Relaxed structures: Hf2N2S

A uniaxial stress strained Hf2N2S along [0001]. Positive strain is tensile. The atoms and the rest of the lattice relaxed, so that the only stress is the imposed one.

Hf2N2S (P-3m1), relaxed in PBEsol (Quantum ESPRESSO):
{"group": "P-3m1", "cell": {"a": 3.566, "c": 6.367}, "sites": [["Hf", "2d", "1/3", "2/3", 0.2955], ["N", "2d", "1/3", "2/3", 0.635], ["S", "1a", 0, 0, 0]]}

Hf2N2S (P-3m1), relaxed in N12 (VASP):
{"group": "P-3m1", "cell": {"a": 3.526, "c": 6.328}, "sites": [["Hf", "2d", "1/3", "2/3", 0.2961], ["N", "2d", "1/3", "2/3", 0.6344], ["S", "1a", 0, 0, 0]]}

Hf2N2S (P-3m1), relaxed in vdW-DF-cx (SIESTA):
{"group": "P-3m1", "cell": {"a": 3.57, "c": 6.38}, "sites": [["Hf", "2d", "1/3", "2/3", 0.2952], ["N", "2d", "1/3", "2/3", 0.6351], ["S", "1a", 0, 0, 0]]}

Hf2N2S (P-3m1), +0.75% uniaxial strain along [0001], relaxed in r2SCAN (VASP):
{"group": "P-3m1", "cell": {"a": 3.563, "c": 6.448}, "sites": [["Hf", "2d", "1/3", "2/3", 0.2971], ["N", "2d", "1/3", "2/3", 0.6336], ["S", "1a", 0, 0, 0]]}

Hf2N2S (P-3m1), +0.75% uniaxial strain along [0001], relaxed in PBEsol (Quantum ESPRESSO):
{"group": "P-3m1", "cell": {"a": 3.56, "c": 6.414}, "sites": [["Hf", "2d", "1/3", "2/3", 0.2958], ["N", "2d", "1/3", "2/3", 0.6344], ["S", "1a", 0, 0, 0]]}

Hf2N2S (P-3m1), +0.75% uniaxial strain along [0001], relaxed in N12 (VASP):
{"group": "P-3m1", "cell": {"a": 3.52, "c": 6.375}, "sites": [["Hf", "2d", "1/3", "2/3", 0.2964], ["N", "2d", "1/3", "2/3", 0.6339], ["S", "1a", 0, 0, 0]]}

Hf2N2S (P-3m1), +0.75% uniaxial strain along [0001], relaxed in vdW-DF-cx (SIESTA):
{"group": "P-3m1", "cell": {"a": 3.563, "c": 6.428}, "sites": [["Hf", "2d", "1/3", "2/3", 0.2953], ["N", "2d", "1/3", "2/3", 0.6346], ["S", "1a", 0, 0, 0]]}

Hf2N2S (P-3m1), +1.5% uniaxial strain along [0001], relaxed in r2SCAN (VASP):
{"group": "P-3m1", "cell": {"a": 3.558, "c": 6.496}, "sites": [["Hf", "2d", "1/3", "2/3", 0.2973], ["N", "2d", "1/3", "2/3", 0.6332], ["S", "1a", 0, 0, 0]]}

Hf2N2S (P-3m1), +1.5% uniaxial strain along [0001], relaxed in PBEsol (Quantum ESPRESSO):
{"group": "P-3m1", "cell": {"a": 3.555, "c": 6.462}, "sites": [["Hf", "2d", "1/3", "2/3", 0.2961], ["N", "2d", "1/3", "2/3", 0.6339], ["S", "1a", 0, 0, 0]]}

Hf2N2S (P-3m1), +1.5% uniaxial strain along [0001], relaxed in N12 (VASP):
{"group": "P-3m1", "cell": {"a": 3.515, "c": 6.422}, "sites": [["Hf", "2d", "1/3", "2/3", 0.2966], ["N", "2d", "1/3", "2/3", 0.6335], ["S", "1a", 0, 0, 0]]}

Hf2N2S (P-3m1), +1.5% uniaxial strain along [0001], relaxed in vdW-DF-cx (SIESTA):
{"group": "P-3m1", "cell": {"a": 3.558, "c": 6.476}, "sites": [["Hf", "2d", "1/3", "2/3", 0.2956], ["N", "2d", "1/3", "2/3", 0.634], ["S", "1a", 0, 0, 0]]}

Hf2N2S (P-3m1), +2.25% uniaxial strain along [0001], relaxed in r2SCAN (VASP):
{"group": "P-3m1", "cell": {"a": 3.552, "c": 6.544}, "sites": [["Hf", "2d", "1/3", "2/3", 0.2975], ["N", "2d", "1/3", "2/3", 0.6327], ["S", "1a", 0, 0, 0]]}

Hf2N2S (P-3m1), +2.25% uniaxial strain along [0001], relaxed in PBEsol (Quantum ESPRESSO):
{"group": "P-3m1", "cell": {"a": 3.549, "c": 6.51}, "sites": [["Hf", "2d", "1/3", "2/3", 0.2963], ["N", "2d", "1/3", "2/3", 0.6334], ["S", "1a", 0, 0, 0]]}

Hf2N2S (P-3m1), +2.25% uniaxial strain along [0001], relaxed in N12 (VASP):
{"group": "P-3m1", "cell": {"a": 3.509, "c": 6.47}, "sites": [["Hf", "2d", "1/3", "2/3", 0.2968], ["N", "2d", "1/3", "2/3", 0.633], ["S", "1a", 0, 0, 0]]}

Hf2N2S (P-3m1), +2.25% uniaxial strain along [0001], relaxed in vdW-DF-cx (SIESTA):
{"group": "P-3m1", "cell": {"a": 3.552, "c": 6.523}, "sites": [["Hf", "2d", "1/3", "2/3", 0.2958], ["N", "2d", "1/3", "2/3", 0.6335], ["S", "1a", 0, 0, 0]]}

Hf2N2S (P-3m1), +2.25% uniaxial strain along [0001], other dimensions held, relaxed in r2SCAN (VASP):
{"group": "P-3m1", "cell": {"a": 3.569, "c": 6.544}, "sites": [["Hf", "2d", "1/3", "2/3", 0.2982], ["N", "2d", "1/3", "2/3", 0.6327], ["S", "1a", 0, 0, 0]]}

Hf2N2S (P-3m1), +2.25% uniaxial strain along [0001], other dimensions held, relaxed in PBEsol (Quantum ESPRESSO):
{"group": "P-3m1", "cell": {"a": 3.566, "c": 6.51}, "sites": [["Hf", "2d", "1/3", "2/3", 0.297], ["N", "2d", "1/3", "2/3", 0.6334], ["S", "1a", 0, 0, 0]]}

Hf2N2S (P-3m1), +2.25% uniaxial strain along [0001], other dimensions held, relaxed in N12 (VASP):
{"group": "P-3m1", "cell": {"a": 3.526, "c": 6.47}, "sites": [["Hf", "2d", "1/3", "2/3", 0.2975], ["N", "2d", "1/3", "2/3", 0.633], ["S", "1a", 0, 0, 0]]}

Hf2N2S (P-3m1), +2.25% uniaxial strain along [0001], other dimensions held, relaxed in vdW-DF-cx (SIESTA):
{"group": "P-3m1", "cell": {"a": 3.57, "c": 6.523}, "sites": [["Hf", "2d", "1/3", "2/3", 0.2965], ["N", "2d", "1/3", "2/3", 0.6336], ["S", "1a", 0, 0, 0]]}
